Relaxed structures: YNb17C9

A second Y atom was put on Nb sites at different distances from the first, in Y-doped Nb2C. All runs used one cell of 27 atoms, in which the atoms and the lattice relaxed.

YNb17C9 (R3m), relaxed in r2SCAN:
{"group": "R3m", "cell": {"a": 9.46, "c": 15.044}, "sites": [["C", "9b", 0.1026, 0.5513, 0.5537], ["C", "9b", 0.1107, 0.2214, 0.554], ["C", "9b", 0.1109, 0.2217, 0.2231], ["Nb", "3a", 0, 0, 0.3065], ["Nb", "3a", 0, 0, 0.6355], ["Nb", "9b", 0.2207, 0.4413, 0.8087], ["Nb", "9b", 0.2209, 0.4419, 0.1368], ["Nb", "9b", 0.221, 0.1105, 0.8053], ["Nb", "18c", 0.0037, 0.3354, 0.3051], ["Y", "3a", 0, 0, 0.9829]]}

YNb17C9 (R3m), relaxed in PBEsol:
{"group": "R3m", "cell": {"a": 9.385, "c": 14.93}, "sites": [["C", "9b", 0.1036, 0.5518, 0.5543], ["C", "9b", 0.1108, 0.2215, 0.5538], ["C", "9b", 0.1108, 0.2217, 0.2228], ["Nb", "3a", 0, 0, 0.3061], ["Nb", "3a", 0, 0, 0.6354], ["Nb", "9b", 0.2207, 0.4413, 0.8087], ["Nb", "9b", 0.2207, 0.1103, 0.8054], ["Nb", "9b", 0.221, 0.4421, 0.137], ["Nb", "18c", 0.0037, 0.3352, 0.3048], ["Y", "3a", 0, 0, 0.9834]]}

Y2Nb16C9 (C2/m), close pair, relaxed in r2SCAN:
{"group": "C2/m", "cell": {"a": 11.674, "b": 9.473, "c": 7.34, "beta": 103.09}, "sites": [["C", "2a", 0, 0, 0], ["C", "4g", 0, 0.3339, 0], ["C", "4i", 0.1648, 0.5, 0.3347], ["C", "8j", 0.1705, 0.1724, 0.335], ["Nb", "4i", 0.136, 0.5, 0.0252], ["Nb", "4i", 0.1971, 0.5, 0.6468], ["Nb", "8j", 0.0294, 0.3354, 0.3114], ["Nb", "8j", 0.1355, 0.1665, 0.0248], ["Nb", "8j", 0.2027, 0.1698, 0.6447], ["Y", "4i", 0.0216, 0, 0.3195]]}

Y2Nb16C9 (C2/m), close pair, relaxed in PBEsol:
{"group": "C2/m", "cell": {"a": 11.609, "b": 9.378, "c": 7.269, "beta": 103.01}, "sites": [["C", "2a", 0, 0, 0], ["C", "4g", 0, 0.3337, 0], ["C", "4i", 0.1659, 0.5, 0.3344], ["C", "8j", 0.1694, 0.1716, 0.3354], ["Nb", "4i", 0.1357, 0.5, 0.0241], ["Nb", "4i", 0.1981, 0.5, 0.6466], ["Nb", "8j", 0.0303, 0.3361, 0.3117], ["Nb", "8j", 0.1353, 0.1664, 0.0253], ["Nb", "8j", 0.2024, 0.1702, 0.6454], ["Y", "4i", 0.0212, 0, 0.3203]]}

Y2Nb16C9 (C2/m), middle pair, relaxed in r2SCAN:
{"group": "C2/m", "cell": {"a": 11.558, "b": 9.51, "c": 7.435, "beta": 103.64}, "sites": [["C", "2b", 0, 0.5, 0], ["C", "4g", 0, 0.1657, 0], ["C", "4i", 0.1644, 0, 0.3224], ["C", "8j", 0.1635, 0.3275, 0.3294], ["Nb", "4i", 0.0317, 0.5, 0.3046], ["Nb", "4i", 0.1374, 0, 0.0337], ["Nb", "8j", 0.0322, 0.1719, 0.3038], ["Nb", "8j", 0.1367, 0.3312, 0.0199], ["Nb", "8j", 0.1951, 0.3365, 0.6372], ["Y", "4i", 0.1832, 0, 0.6516]]}

Y2Nb16C9 (C2/m), middle pair, relaxed in PBEsol:
{"group": "C2/m", "cell": {"a": 11.535, "b": 9.402, "c": 7.34, "beta": 103.4}, "sites": [["C", "2b", 0, 0.5, 0], ["C", "4g", 0, 0.1659, 0], ["C", "4i", 0.1635, 0, 0.3246], ["C", "8j", 0.1643, 0.3281, 0.3298], ["Nb", "4i", 0.0327, 0.5, 0.3068], ["Nb", "4i", 0.1362, 0, 0.0326], ["Nb", "8j", 0.0323, 0.1718, 0.3056], ["Nb", "8j", 0.1356, 0.3313, 0.0193], ["Nb", "8j", 0.1972, 0.337, 0.6392], ["Y", "4i", 0.184, 0, 0.6541]]}

Y2Nb16C9 (R3m), far pair, relaxed in r2SCAN:
{"group": "R3m", "cell": {"a": 9.527, "c": 15.157}, "sites": [["C", "9b", 0.1016, 0.5508, 0.8878], ["C", "9b", 0.1034, 0.5517, 0.552], ["C", "9b", 0.1105, 0.2209, 0.5549], ["Nb", "3a", 0, 0, 0.6365], ["Nb", "9b", 0.2193, 0.4386, 0.1406], ["Nb", "9b", 0.2216, 0.4432, 0.4702], ["Nb", "9b", 0.2216, 0.4432, 0.809], ["Nb", "18c", 0.0016, 0.3316, 0.6372], ["Y", "3a", 0, 0, 0.3164], ["Y", "3a", 0, 0, 0.9802]]}

Y2Nb16C9 (R3m), far pair, relaxed in PBEsol:
{"group": "R3m", "cell": {"a": 9.442, "c": 15.048}, "sites": [["C", "9b", 0.103, 0.5515, 0.8881], ["C", "9b", 0.1042, 0.5521, 0.5524], ["C", "9b", 0.1105, 0.2211, 0.5544], ["Nb", "3a", 0, 0, 0.6362], ["Nb", "9b", 0.2195, 0.4389, 0.1405], ["Nb", "9b", 0.2218, 0.4436, 0.809], ["Nb", "9b", 0.222, 0.444, 0.4705], ["Nb", "18c", 0.0013, 0.3312, 0.6369], ["Y", "3a", 0, 0, 0.3166], ["Y", "3a", 0, 0, 0.9807]]}
